Relaxed structures: ZrPdGe

Films of ZrPdGe were cut with (001) or (010) faces. Each has the bulk's composition, and bare surfaces. The in-plane lattice was held at the bulk's, and all atoms relaxed.

The (010) surface of ZrPdGe (Pnma), 7.9 Å film, relaxed in r2SCAN:
24
Lattice="7.7346 0 0 0 6.7049 0 0 0 18.9075" pbc="T T F"
Ge 4.791 1.644 6.303
Ge 6.811 4.996 6.303
Pd 7.26 2.414 6.621
Pd 4.342 5.766 6.621
Zr 2.522 3.065 6.706
Zr 1.345 6.417 6.706
Zr 6.309 0.182 8.341
Zr 5.293 3.534 8.341
Pd 3.382 1.004 8.478
Ge 0.938 1.707 8.516
Pd 0.485 4.356 8.478
Ge 2.93 5.06 8.516
Ge 4.805 1.645 10.391
Pd 7.25 2.348 10.43
Ge 6.797 4.998 10.391
Pd 4.352 5.701 10.43
Zr 2.441 3.171 10.567
Zr 1.426 6.523 10.567
Zr 6.39 0.287 12.202
Zr 5.212 3.64 12.202
Pd 3.393 0.938 12.287
Pd 0.475 4.291 12.287
Ge 0.924 1.709 12.605
Ge 2.944 5.061 12.605

The (010) surface of ZrPdGe (Pnma), 7.9 Å film, relaxed in PBEsol:
24
Lattice="7.6823 0 0 0 6.6369 0 0 0 18.9075" pbc="T T F"
Ge 4.787 1.609 6.31
Ge 6.736 4.927 6.31
Pd 7.221 2.387 6.633
Pd 4.302 5.706 6.633
Zr 2.515 3.032 6.709
Zr 1.327 6.351 6.709
Zr 6.273 0.182 8.365
Zr 5.251 3.501 8.365
Pd 3.371 0.994 8.474
Ge 0.944 1.696 8.527
Pd 0.47 4.312 8.474
Ge 2.897 5.014 8.527
Ge 4.785 1.623 10.381
Pd 7.213 2.325 10.434
Ge 6.738 4.941 10.381
Pd 4.311 5.643 10.434
Zr 2.432 3.136 10.542
Zr 1.41 6.455 10.542
Zr 6.356 0.286 12.198
Zr 5.168 3.605 12.198
Pd 3.38 0.931 12.275
Pd 0.461 4.25 12.275
Ge 0.946 1.71 12.598
Ge 2.895 5.028 12.598
